Crystal record: Li2NaGa2 (I4/mmm)

Li2NaGa2 was built from Li2SrGa2 (I4/mmm; itself made from SrAg2Si2 by substitution) by replacing Sr by Na.

Structure relaxed by PBEsol in the program VASP. Relaxed separately: the machine-learned potential PET-OMAD-S and RPBE (GPAW).

Computing times, on virtual CPUs of a shared server
Method | k-points | One run
PBEsol (VASP) | 8×8×8 | not given
RPBE (GPAW) | 8×8×8 | 49 s on 2 CPUs
SCAN (GPAW) | 8×8×8 | 1.9 min on 2 CPUs
PET-OMAD-S | n/a | under 1 s on 1 CPU
One run is the wall time to compute the 5-atom cell from scratch, at fixed geometry with those k-points, plus any analysis of its bands, orbitals and charges, which differs between methods.

A machine-learned potential finds that this structure, once disturbed, distorts and gains at least 75 meV per atom. The density of states is a broadened average over interpolated bands, and can be 20% or more from the value at the Fermi level itself. PBEsol: This metal's phonons change too much with the k-mesh or smearing to give.

Formation energy (eV/atom): PBEsol gives −0.041, PET-OMAD-S gives −0.045, RPBE gives −0.059
Volume per atom (Å³): PBEsol gives 20.67, PET-OMAD-S gives 20.57, RPBE gives 22.82
Bulk modulus (GPa): PET-OMAD-S gives 24
Density of states at E_F (states/eV per atom): PBEsol gives 0.40, RPBE gives 0.43

It has no band gap in PBEsol, and the states at the Fermi level are mainly Ga p.

At 0 K, PET-OMAD-S finds a vibration that is very soft or unstable.

{"space_group": "I4/mmm (No. 139)", "abc_angstrom": [4.882, 4.882, 8.67], "angles": [90, 90, 90], "sites": [["Li", "4d", 0, 0.5, 0.25], ["Ga", "4e", 0, 0, 0.3617], ["Na", "2a", 0, 0, 0]]}